Crystal record: TaNb2N (Cmmm)

This crystal was modelled from TaV2N (C2/m) by replacing V by Cr, then replacing Cr by Nb.

How was it computed?
The geometry is from r2SCAN (our DFT code, 500 eV cutoff) under symmetry constraints. Single-point runs followed with RPA@r2SCAN (VASP). Values from the hybrid HSE06 (our DFT code) and PBEsol (our DFT code) follow a separate relaxation.

Computing times, on virtual CPUs of a shared AMD EPYC server
Method | k-points | One run
r2SCAN (our DFT code) | 10×10×13 | 37 s on 1 CPU
PBEsol (our DFT code) | 10×10×13 | 26 s on 1 CPU
r2SCAN+rVV10 (our DFT code) | 10×10×13 | 24 s on 1 CPU
MS1 (VASP) | 10×10×13 | not given
HSE06 (our DFT code) | 8×8×11 | 36 s on 4 CPUs
RPA@r2SCAN (VASP) | n/a | not given
One run is the wall time to compute the 4-atom cell from scratch, at fixed geometry with those k-points, plus any analysis of its bands, orbitals and charges, which differs between methods. The RPA's time for a cell covers about twenty starts of its program, on the primitive cell and several k-meshes, which count as one run.

A machine-learned potential finds that this structure, once disturbed, distorts and gains at least 86 meV per atom. The RPA's numerical error is about 5 meV per atom in a crystal with a clear gap and 15 in one without, or at times three times that, so it doesn't resolve smaller differences. The Fermi velocity is from interpolated bands, which at times puts it 10 to 20% too low. HSE06 tends to make a metal's bands too wide and its moments too large, so a GGA is often nearer to measurement. The density of states is a broadened average over interpolated bands, and can be 20% or more from the value at the Fermi level itself.

Where are the atoms?
The crystal is orthorhombic (Cmmm). Its primitive cell in extended XYZ format, in Å:
4
Lattice="4.3981 -2.298 0.2446 4.3981 2.298 0.2446 -0.1633 0 2.9373" pbc="T T T"
N 4.398 0 0.245
Nb 2.815 0 1.63
Nb 5.818 0 1.797
Ta 0 0 0

What is known of its stability?
At 0 K, r2SCAN finds no imaginary vibration at the zone centre, though PBEsol finds it unstable against strain.

What does the calculation predict?
Property | r2SCAN | HSE06 | PBEsol | RPA@r2SCAN
Formation energy (eV/atom) | −0.647 | −0.657 | −0.648 | −0.587
Volume per atom (Å³) | 14.89 | 14.74 | 14.58 | n/a
Density of states at E_F (states/eV per atom) | 0.57 | 0.48 | 0.64 | n/a
Highest phonon at Γ (cm⁻¹) | 686 | 716 | 695 | n/a
Mean Fermi velocity (10⁵ m/s) | 4.0 | 4.5 | 3.9 | n/a

It has no band gap in r2SCAN, and the states at the Fermi level are mainly Nb d and Ta d. It has none in HSE06 either. The machine-learned potential SevenNet-l3i5 has no result, as it relaxes the crystal to another structure.